MgAl2TiO6 (P-3m1)

MgAl2TiO6 was derived from MgAl2ZrO6 (P-3m1; itself made from YAlO3 by substitution) by replacing Zr by Ti.

How was it computed?
VASP relaxed the cell in r2SCAN, with PBE PAW potentials (O, Mg, Al, Ti_sv), a 520 eV cutoff, Gaussian smearing of 0.02 eV. That geometry also served for the hybrid HSE06 (VASP). A copy was also relaxed with PBEsol (Quantum ESPRESSO).

Computing times, on virtual CPUs of a shared AMD EPYC server
Method | k-points | One run
r2SCAN (VASP) | 8×8×2 | not given
r2SCAN (GPAW) | 8×8×2 | 9.5 min on 6 CPUs
PBEsol (Quantum ESPRESSO) | 8×8×2 | not given
rSCAN (Quantum ESPRESSO) | 8×8×2 | not given
TASK (GPAW) | 8×8×2 | 3.5 min on 2 CPUs
HSEsol (VASP) | 5×5×1 | not given
HSE06 (VASP) | 5×5×1 | not given
One run is the wall time to compute the 10-atom cell from scratch, at fixed geometry with those k-points, plus any analysis of its bands, orbitals and charges, which differs between methods.

The cell's proportions changed by 38% as it relaxed. A review of the runs doubts the band gap from r2SCAN (VASP) and PBEsol (Quantum ESPRESSO), as the smearing may have much effect on the result.

Where are the atoms?
{"space_group": "P-3m1 (No. 164)", "abc_angstrom": [2.998, 2.998, 13.895], "angles": [90, 90, 120], "sites": [["O", "2d", 0.3333, 0.6667, 0.0806], ["O", "2d", 0.3333, 0.6667, 0.4319], ["O", "2c", 0, 0, 0.2436], ["Mg", "1a", 0, 0, 0], ["Al", "2d", 0.3333, 0.6667, 0.2024], ["Ti", "1b", 0, 0, 0.5]]}

Mg has 6 O at 2.06 Å; Ti has 6 O at 1.97 Å; Al has 4 O at 1.69 to 1.82 Å.

What does the calculation predict?
Property | Method and value
Band gap (eV) | r2SCAN gives 0.04, HSE06 gives 1.23, PBEsol gives 0.04
Formation energy (eV/atom) | r2SCAN gives −3.161, PBEsol gives −2.907
Volume per atom (Å³) | r2SCAN gives 10.82, PBEsol gives 10.99

The r2SCAN gap is so narrow that the bands may be crossed or inverted.

What is known of its stability?
At 0 K, the machine-learned potential SevenNet-0 finds a vibration that is very soft or unstable.